Computed properties of RuAsN (Pmn21)

RuAsN was built from RuAsP (Pmn21; itself made from RuP2 by substitution) by replacing P by N.

How was it computed?
We optimised the atoms and lattice with plane-wave PBEsol in VASP, keeping the symmetry. For comparison we relaxed it with the machine-learned potential PET-OMat-S.

Computing times, on virtual CPUs of a shared server
Method | k-points | One run
PBEsol (VASP) | 14×7×8 | 2.2 min on 1 CPU
PET-OMat-S | n/a | under 1 s on 1 CPU
One run is the wall time to compute the 6-atom cell from scratch, at fixed geometry with those k-points, plus any analysis of its bands, orbitals and charges, which differs between methods.

The density of states is a broadened average over interpolated bands, and can be 20% or more from the value at the Fermi level itself. The orbitals' densities at the program's own Fermi level add up to more than the PBEsol density of states. Two such values in three are over 10% too low, and some by half.

Where are the atoms?
The crystal is orthorhombic (Pmn21). Its primitive cell in extended XYZ format, in Å:
6
Lattice="2.8254 0 0 0 5.5729 0 0 0 4.6887" pbc="T T T"
N 1.413 3.515 3.11
N 0 2.058 0.766
As 1.413 4.809 1.701
As 0 0.764 4.045
Ru 1.413 1.612 2.222
Ru 0 3.961 4.567

What does the calculation predict?
Property | PBEsol | PET-OMat-S
Formation energy (eV/atom) | 0.003 | 0.120
Volume per atom (Å³) | 12.30 | 12.76
Bulk modulus (GPa) | 240 | 207
Density of states at E_F (states/eV per atom) | 0.11 | n/a
Shear modulus (GPa) | 138 | 135
Debye temperature from elasticity (K) | 576 | 571
Highest phonon at Γ (cm⁻¹) | 617 | 597

It has no band gap in PBEsol, and the states at the Fermi level are mainly Ru d.

What is known of its stability?
At 0 K, PBEsol finds no imaginary vibration at the zone centre.